Relaxed structures: LaBSiO5

One point defect at a time was put into LaBSiO5: O vacancy (site 3 of 5); Si interstitial; He interstitial. The perfect cell has 24 atoms. Its lattice was held, and the atoms relaxed.

LaBSiO5 (P31), relaxed in r2SCAN (our DFT code):
{"group": "P3_1", "cell": {"a": 6.846, "c": 6.801}, "sites": [["B", "3a", 0.1086, 0.0007, 0.6633], ["La", "3a", 0.0001, 0.6019, 0.9975], ["O", "3a", 0.0028, 0.0405, 0.4952], ["O", "3a", 0.1376, 0.5337, 0.3336], ["O", "3a", 0.152, 0.8092, 0.6358], ["O", "3a", 0.3435, 0.1908, 0.6934], ["O", "3a", 0.5323, 0.1367, 0.328], ["Si", "3a", 0.0002, 0.5838, 0.4977]]}

LaBSiO5 (P31), relaxed in SG4 (VASP) (doubtful: this method may have relaxed the cell to another structure than the given one):
{"group": "P3_1", "cell": {"a": 6.801, "c": 6.765}, "sites": [["B", "3a", 0.1135, 0.011, 0.6529], ["La", "3a", 0.0009, 0.5921, 0.0032], ["O", "3a", 0.008, 0.9545, 0.1292], ["O", "3a", 0.1456, 0.8084, 0.6503], ["O", "3a", 0.1477, 0.5433, 0.3376], ["O", "3a", 0.3496, 0.1937, 0.6992], ["O", "3a", 0.5225, 0.1334, 0.3338], ["Si", "3a", 0.0031, 0.5833, 0.505]]}

A neutral O vacancy (site 3 of 5) in LaBSiO5 (P31), 24-atom cell, relaxed in r2SCAN (our DFT code):
23
Lattice="0 0 -6.8015 3.4228 -5.9285 0 -3.4228 -5.9285 0" pbc="T T T"
O 0.871 -8.755 -6.763
O 0.131 -5.04 -6.781
O -1.637 -6.814 -6.542
O 3.113 -5.701 -5.795
Si -0.637 -5.857 -5.632
O -1.698 -4.953 -4.671
O 0.245 -6.662 -4.559
O 1.044 -3.253 -4.581
B 0.231 -11.143 -4.538
La -1.303 -2.368 -4.488
Si -1.176 -9.551 -3.545
O -0.022 -0.323 -3.534
O -0.916 -8.369 -2.427
O 1.756 -4.826 -2.45
La -0.678 -5.962 -2.281
B 2.654 -5.986 -2.298
O -1.084 -3.565 -2.217
O 1.689 -7.08 -2.019
O -3.19 -5.796 -1.264
Si 1.974 -8.417 -1.08
La 2.012 -3.557 -0.114
O -0.191 -1.985 -0.111
B -3.062 -6.517 -0.02

A neutral O vacancy (site 3 of 5) in LaBSiO5 (P31), 24-atom cell, relaxed in PBEsol (our DFT code):
23
Lattice="0 0 -6.7736 3.4072 -5.9014 0 -3.4072 -5.9014 0" pbc="T T T"
O 0.132 -5 -6.754
O 0.849 -8.727 -6.702
O -1.614 -6.798 -6.507
O 3.126 -5.58 -5.852
Si -0.62 -5.828 -5.592
B 0.216 -11.078 -4.552
O -1.691 -4.937 -4.616
O 1.014 -3.243 -4.553
O 0.267 -6.635 -4.515
La -1.322 -2.393 -4.444
O -0.101 -0.337 -3.6
Si -1.168 -9.498 -3.524
O -0.915 -8.311 -2.396
O 1.762 -4.796 -2.401
B 2.645 -5.977 -2.316
La -0.645 -5.933 -2.255
O -1.074 -3.562 -2.199
O 1.668 -7.056 -2.011
O -3.105 -5.846 -1.338
Si 1.955 -8.389 -1.053
La 1.981 -3.503 -0.104
O -0.206 -1.966 -0.064
B -3.031 -6.478 -0.042

A neutral O vacancy (site 3 of 5) in LaBSiO5 (P31), 24-atom cell, relaxed in SG4 (VASP):
23
Lattice="0 0 -6.7654 3.4005 -5.8899 0 -3.4005 -5.8899 0" pbc="T T T"
O 0.132 -4.988 -6.753
O 0.846 -8.714 -6.691
O -1.611 -6.786 -6.498
O 3.113 -5.58 -5.835
Si -0.618 -5.815 -5.588
O -1.686 -4.924 -4.615
O 1.013 -3.235 -4.553
B 0.216 -11.055 -4.542
O 0.271 -6.621 -4.511
La -1.322 -2.385 -4.439
O -0.09 -0.336 -3.585
Si -1.162 -9.48 -3.524
O -0.904 -8.294 -2.396
O 1.755 -4.785 -2.403
B 2.64 -5.963 -2.309
La -0.646 -5.922 -2.256
O -1.077 -3.557 -2.203
O 1.664 -7.041 -2.006
O -3.105 -5.823 -1.326
Si 1.949 -8.375 -1.053
La 1.979 -3.5 -0.105
O -0.204 -1.966 -0.069
B -3.027 -6.468 -0.038

A neutral O vacancy (site 3 of 5) in LaBSiO5 (P31), 24-atom cell, relaxed in HSE06 (our DFT code):
23
Lattice="0 0 -6.7785 3.4157 -5.9161 0 -3.4157 -5.9161 0" pbc="T T T"
O 0.858 -8.732 -6.731
O 0.122 -5.024 -6.742
O -1.632 -6.806 -6.508
O 3.139 -5.602 -5.85
Si -0.638 -5.847 -5.597
B 0.217 -11.108 -4.552
O -1.701 -4.956 -4.628
O 0.245 -6.651 -4.53
O 1.031 -3.261 -4.546
La -1.323 -2.395 -4.452
O -0.097 -0.331 -3.597
Si -1.174 -9.532 -3.52
O -0.915 -8.347 -2.412
O 1.782 -4.814 -2.407
B 2.659 -5.992 -2.318
La -0.647 -5.948 -2.258
O -1.067 -3.555 -2.185
O 1.687 -7.07 -2.013
O -3.12 -5.863 -1.333
Si 1.967 -8.394 -1.058
La 1.987 -3.52 -0.099
O -0.212 -1.959 -0.07
B -3.043 -6.493 -0.041

A neutral Si interstitial in LaBSiO5 (P31), 24-atom cell, relaxed in r2SCAN (our DFT code):
25
Lattice="0 0 -6.8015 3.4228 -5.9285 0 -3.4228 -5.9285 0" pbc="T T T"
O -1.516 -6.584 -6.717
O 3.094 -6.154 -5.81
Si -0.137 -4.482 -5.384
Si -0.908 -7.014 -5.187
O 0.379 -5.997 -4.776
O 1.029 -3.396 -4.692
La 1.651 -8.246 -4.493
B -3.275 -5.771 -4.492
O 0.035 -10.214 -4.335
O -1.952 -6.23 -4.197
Si -1.208 -9.459 -3.573
O 2.784 -6.432 -3.487
O -0.733 -8.254 -2.619
O 1.681 -4.639 -2.448
O -1.18 -3.394 -2.396
B 2.447 -5.908 -2.225
La -0.68 -5.692 -2.066
O 1.51 -6.854 -1.638
O 0.168 -11.551 -1.311
Si -1.311 -2.388 -1.157
O 0.155 -1.997 -0.559
La -1.089 -9.41 -0.29
B -2.992 -6.547 -0.161
O 0.353 -4.645 -0.135
O 1.137 -8.812 -0.002

A neutral Si interstitial in LaBSiO5 (P31), 24-atom cell, relaxed in PBEsol (our DFT code):
25
Lattice="0 0 -6.7736 3.4072 -5.9014 0 -3.4072 -5.9014 0" pbc="T T T"
O 1.124 -8.745 -6.742
O -1.485 -6.591 -6.684
O 3.083 -6.245 -5.76
Si -0.175 -4.48 -5.375
Si -0.897 -7.01 -5.127
O 0.41 -5.986 -4.748
O 0.959 -3.324 -4.672
La 1.657 -8.204 -4.459
B -3.263 -5.755 -4.475
O -0.003 -10.168 -4.406
O -1.92 -6.153 -4.159
Si -1.205 -9.374 -3.598
O 2.791 -6.406 -3.446
O -0.699 -8.194 -2.602
O 1.681 -4.589 -2.445
O -1.231 -3.408 -2.394
B 2.442 -5.855 -2.198
La -0.662 -5.671 -2.047
O 1.493 -6.801 -1.617
O 0.17 -11.47 -1.265
Si -1.319 -2.379 -1.157
O 0.187 -2.007 -0.633
La -1.093 -9.345 -0.3
B -2.965 -6.548 -0.161
O 0.364 -4.633 -0.15

A neutral Si interstitial in LaBSiO5 (P31), 24-atom cell, relaxed in SG4 (VASP):
25
Lattice="0 0 -6.7654 3.4005 -5.8899 0 -3.4005 -5.8899 0" pbc="T T T"
O 1.117 -8.72 -6.727
O -1.477 -6.586 -6.673
O 3.079 -6.232 -5.756
Si -0.183 -4.479 -5.371
Si -0.896 -7.005 -5.115
O 0.414 -5.982 -4.743
O 0.944 -3.317 -4.665
B -3.257 -5.743 -4.472
O -0.003 -10.147 -4.405
La 1.656 -8.19 -4.449
O -1.917 -6.142 -4.152
Si -1.202 -9.343 -3.601
O 2.784 -6.393 -3.443
O -0.695 -8.169 -2.595
O 1.682 -4.572 -2.445
O -1.235 -3.403 -2.389
B 2.439 -5.839 -2.196
La -0.658 -5.661 -2.046
O 1.492 -6.783 -1.612
O 0.176 -11.447 -1.265
Si -1.319 -2.373 -1.153
O 0.19 -2.005 -0.635
La -1.092 -9.331 -0.299
B -2.955 -6.537 -0.162
O 0.361 -4.627 -0.153

A neutral Si interstitial in LaBSiO5 (P31), 24-atom cell, relaxed in HSE06 (our DFT code):
25
Lattice="0 0 -6.7785 3.4157 -5.9161 0 -3.4157 -5.9161 0" pbc="T T T"
O 1.129 -8.78 -6.774
O -1.514 -6.572 -6.696
O 3.092 -6.158 -5.782
Si -0.141 -4.472 -5.371
Si -0.909 -7.001 -5.165
O 0.378 -5.986 -4.765
O 1.035 -3.393 -4.687
La 1.641 -8.228 -4.472
B -3.264 -5.76 -4.473
O 0.039 -10.196 -4.325
O -1.942 -6.206 -4.176
Si -1.202 -9.443 -3.568
O 2.784 -6.422 -3.472
O -0.732 -8.241 -2.61
O 1.681 -4.631 -2.441
O -1.185 -3.389 -2.386
B 2.443 -5.895 -2.215
La -0.676 -5.677 -2.052
O 1.504 -6.838 -1.637
O 0.162 -11.525 -1.297
Si -1.311 -2.38 -1.151
O 0.157 -1.991 -0.565
La -1.092 -9.382 -0.299
B -2.986 -6.536 -0.159
O 0.353 -4.633 -0.141

A neutral He interstitial in LaBSiO5 (P31), 24-atom cell, relaxed in r2SCAN (our DFT code) (doubtful: the cells may differ in a second way, such as a distortion that only some of them made, so their differences needn't come from the stated change):
25
Lattice="0 0 -6.8015 3.4228 -5.9285 0 -3.4228 -5.9285 0" pbc="T T T"
La -1.396 -9.424 -6.79
O -1.535 -6.809 -6.598
O 3.233 -5.644 -5.956
Si -0.551 -5.84 -5.66
B 0.293 -11.165 -4.654
O -1.637 -5.049 -4.673
O 0.357 -6.62 -4.597
La 2.009 -8.348 -4.499
He -1.846 -7.312 -4.365
O 0.773 -3.431 -4.436
O -0.166 -9.777 -4.329
O 3.239 -6.201 -3.68
Si 1.953 -3.522 -3.354
B 2.699 -5.994 -2.358
O -1.192 -8.258 -2.317
La -0.608 -5.906 -2.265
O 1.814 -4.795 -2.315
O -1.078 -3.57 -2.204
O 1.721 -7.078 -2.036
O -3.051 -5.915 -1.42
Si -1.396 -2.47 -1.084
B -2.967 -6.523 -0.113
O -0.136 -1.981 -0.112
O 0.895 -8.722 -0.001
O 0.174 -4.988 -0.002

A neutral He interstitial in LaBSiO5 (P31), 24-atom cell, relaxed in PBEsol (our DFT code) (doubtful: the cells may differ in a second way, such as a distortion that only some of them made, so their differences needn't come from the stated change):
25
Lattice="0 0 -6.7736 3.4072 -5.9014 0 -3.4072 -5.9014 0" pbc="T T T"
La -1.396 -9.365 -6.754
O 0.883 -8.692 -6.752
O -1.515 -6.783 -6.574
O -0.178 -11.479 -5.971
Si -0.536 -5.805 -5.626
B 0.284 -11.103 -4.651
O 0.368 -6.588 -4.552
O -1.63 -5.02 -4.633
La 1.989 -8.321 -4.47
O 0.752 -3.42 -4.428
O -0.168 -9.714 -4.319
He -1.834 -7.277 -4.332
O 3.188 -6.179 -3.703
Si 1.931 -3.5 -3.332
B 2.685 -5.979 -2.364
O -1.194 -8.212 -2.282
O 1.807 -4.776 -2.283
La -0.59 -5.885 -2.247
O -1.065 -3.571 -2.202
O 1.703 -7.058 -2.039
O -3.01 -5.92 -1.452
Si -1.39 -2.474 -1.071
B -2.944 -6.49 -0.126
O -0.135 -1.972 -0.087
O 0.182 -4.954 -0.013

A neutral He interstitial in LaBSiO5 (P31), 24-atom cell, relaxed in SG4 (VASP):
25
Lattice="0 0 -6.7654 3.4005 -5.8899 0 -3.4005 -5.8899 0" pbc="T T T"
La -1.392 -9.348 -6.748
O 0.882 -8.68 -6.742
O -1.509 -6.769 -6.566
O -0.179 -11.458 -5.96
Si -0.533 -5.789 -5.62
B 0.283 -11.081 -4.643
O -1.627 -5.008 -4.627
La 1.986 -8.303 -4.466
O 0.373 -6.573 -4.546
O 0.745 -3.42 -4.426
O -0.168 -9.692 -4.312
He -1.827 -7.268 -4.336
O 3.184 -6.166 -3.695
Si 1.923 -3.493 -3.329
B 2.679 -5.968 -2.359
O -1.198 -8.192 -2.279
O 1.801 -4.766 -2.279
La -0.591 -5.873 -2.246
O -1.062 -3.565 -2.203
O 1.698 -7.044 -2.033
O -3.005 -5.905 -1.447
Si -1.385 -2.472 -1.069
B -2.937 -6.477 -0.124
O -0.132 -1.969 -0.087
O 0.181 -4.939 -0.017

A neutral He interstitial in LaBSiO5 (P31), 24-atom cell, relaxed in HSE06 (our DFT code) (doubtful: the cells may differ in a second way, such as a distortion that only some of them made, so their differences needn't come from the stated change):
25
Lattice="0 0 -6.7785 3.4157 -5.9161 0 -3.4157 -5.9161 0" pbc="T T T"
La -1.399 -9.395 -6.762
O 0.89 -8.693 -6.773
O 0.177 -4.983 -6.772
O -1.533 -6.794 -6.578
O -0.176 -11.518 -5.966
Si -0.553 -5.832 -5.633
B 0.288 -11.137 -4.652
O 0.346 -6.614 -4.569
O -1.639 -5.042 -4.648
La 1.997 -8.34 -4.475
O 0.77 -3.424 -4.412
O -0.167 -9.754 -4.321
He -1.851 -7.297 -4.339
O 3.204 -6.187 -3.697
Si 1.953 -3.515 -3.337
B 2.696 -5.988 -2.364
O -1.18 -8.245 -2.3
O 1.824 -4.787 -2.296
La -0.594 -5.894 -2.247
O -1.072 -3.564 -2.186
O 1.719 -7.065 -2.038
O -3.028 -5.931 -1.444
Si -1.393 -2.461 -1.075
B -2.958 -6.506 -0.124
O -0.142 -1.966 -0.098
